Relaxed structures: NbWSe4

Biaxial strain was applied to a sheet of NbWSe4 in its plane. Positive strain is tensile. Only the atoms relaxed in the strained cells.

A sheet of NbWSe4, +0.5% biaxial strain in its plane, relaxed in PBEsol (VASP):
6
Lattice="5.8341 0 0 0 3.3721 0 0 0 16.4288" pbc="T T F"
Se 3.424 1.686 6.521
Se 0.463 0 6.586
Nb 2.484 0 8.214
W 5.298 1.686 8.214
Se 0.463 0 9.843
Se 3.424 1.686 9.908

A sheet of NbWSe4, +1% biaxial strain in its plane, relaxed in PBEsol (VASP):
6
Lattice="5.8631 0 0 0 3.3889 0 0 0 16.4288" pbc="T T F"
Se 3.442 1.694 6.529
Se 0.465 0 6.591
Nb 2.494 0 8.214
W 5.328 1.694 8.214
Se 0.465 0 9.838
Se 3.442 1.694 9.899

A sheet of NbWSe4, +1.5% biaxial strain in its plane, relaxed in PBEsol (VASP):
6
Lattice="5.8921 0 0 0 3.4057 0 0 0 16.4288" pbc="T T F"
Se 3.46 1.703 6.537
Se 0.466 0 6.597
Nb 2.504 0 8.214
W 5.356 1.703 8.214
Se 0.466 0 9.832
Se 3.46 1.703 9.892
